Relaxed structures: WRu2Ni

In WRu2Ni, a fraction x of the Ru atoms was replaced by Pt. Every composition used one cell of 8 atoms with 4 of these sites, and the atoms and the lattice relaxed.

W2Ru3PtNi2 (Fmmm), relaxed in PBEsol:
{"group": "Fmmm", "cell": {"a": 7.339, "b": 7.539, "c": 7.722}, "sites": [["Ni", "8e", 0.25, 0.25, 0], ["Pt", "4b", 0, 0, 0.5], ["Ru", "4a", 0, 0, 0], ["Ru", "8c", 0, 0.25, 0.25], ["W", "8d", 0.25, 0, 0.25]]}

WRuPtNi (Pmmm), relaxed in r2SCAN:
{"group": "Pmmm", "cell": {"a": 3.702, "b": 3.731, "c": 3.97}, "sites": [["Ni", "1g", 0, 0.5, 0.5], ["Pt", "1d", 0.5, 0, 0.5], ["Ru", "1f", 0.5, 0.5, 0], ["W", "1a", 0, 0, 0]]}

WRuPtNi (Pmmm), relaxed in PBEsol:
{"group": "Pmmm", "cell": {"a": 3.698, "b": 3.715, "c": 3.944}, "sites": [["Ni", "1g", 0, 0.5, 0.5], ["Pt", "1d", 0.5, 0, 0.5], ["Ru", "1f", 0.5, 0.5, 0], ["W", "1a", 0, 0, 0]]}

WRuPtNi (Pmmm), relaxed in HSE06:
{"group": "Pmmm", "cell": {"a": 3.675, "b": 3.72, "c": 3.963}, "sites": [["Ni", "1g", 0, 0.5, 0.5], ["Pt", "1d", 0.5, 0, 0.5], ["Ru", "1f", 0.5, 0.5, 0], ["W", "1a", 0, 0, 0]]}

W2RuPt3Ni2 (Fmmm), unstable to distortion according to a learned potential, relaxed in PBEsol:
{"group": "Fmmm", "cell": {"a": 7.514, "b": 7.53, "c": 7.798}, "sites": [["Ni", "8c", 0, 0.25, 0.25], ["Pt", "4a", 0, 0, 0], ["Pt", "8d", 0.25, 0, 0.25], ["Ru", "4b", 0, 0, 0.5], ["W", "8e", 0.25, 0.25, 0]]}

WPt2Ni (P4/mmm), spin-polarized, relaxed in r2SCAN:
{"group": "P4/mmm", "cell": {"a": 3.837, "c": 3.878}, "sites": [["Ni", "1c", 0.5, 0.5, 0], ["Pt", "2e", 0, 0.5, 0.5], ["W", "1a", 0, 0, 0]]}

WPt2Ni (P4/mmm), spin-polarized, relaxed in PBEsol:
{"group": "P4/mmm", "cell": {"a": 3.822, "c": 3.843}, "sites": [["Ni", "1c", 0.5, 0.5, 0], ["Pt", "2e", 0, 0.5, 0.5], ["W", "1a", 0, 0, 0]]}

WPt2Ni (P4/mmm), spin-polarized, relaxed in HSE06:
{"group": "P4/mmm", "cell": {"a": 3.827, "c": 3.876}, "sites": [["Ni", "1c", 0.5, 0.5, 0], ["Pt", "2e", 0, 0.5, 0.5], ["W", "1a", 0, 0, 0]]}
